Relaxed structures: AuRuC2O6

In AuRuC2O6, every Ru atom was replaced by V, Mn or Ga. Each began in the structure of AuRuC2O6, and the atoms and the lattice relaxed within its symmetry.

AuRuC2O6 (R-3), spin-polarized, unstable to distortion according to a learned potential, relaxed in PBE (SIESTA):
{"group": "R-3", "cell": {"a": 4.825, "c": 17.111}, "sites": [["Au", "3a", 0, 0, 0], ["C", "6c", 0, 0, 0.2328], ["O", "18f", 0.0217, 0.2814, 0.2338], ["Ru", "3b", 0, 0, 0.5]]}

AuVC2O6 (R-3), spin-polarized, unstable to distortion according to a learned potential, relaxed in PBE (SIESTA):
{"group": "R-3", "cell": {"a": 4.854, "c": 16.645}, "sites": [["Au", "3a", 0, 0, 0], ["C", "6c", 0, 0, 0.2343], ["O", "18f", 0.0434, 0.7553, 0.2354], ["V", "3b", 0, 0, 0.5]]}

AuMnC2O6 (R-3), spin-polarized, unstable to distortion according to a learned potential, relaxed in PBE (SIESTA):
{"group": "R-3", "cell": {"a": 4.876, "c": 16.442}, "sites": [["Au", "3a", 0, 0, 0], ["C", "6c", 0, 0, 0.2383], ["Mn", "3b", 0, 0, 0.5], ["O", "18f", 0.0347, 0.2837, 0.2394]]}

AuGaC2O6 (R-3), unstable to distortion according to a learned potential, relaxed in PBE (SIESTA):
{"group": "R-3", "cell": {"a": 4.773, "c": 17.362}, "sites": [["Au", "3a", 0, 0, 0], ["C", "6c", 0, 0, 0.2314], ["Ga", "3b", 0, 0, 0.5], ["O", "18f", 0.0319, 0.2882, 0.2333]]}
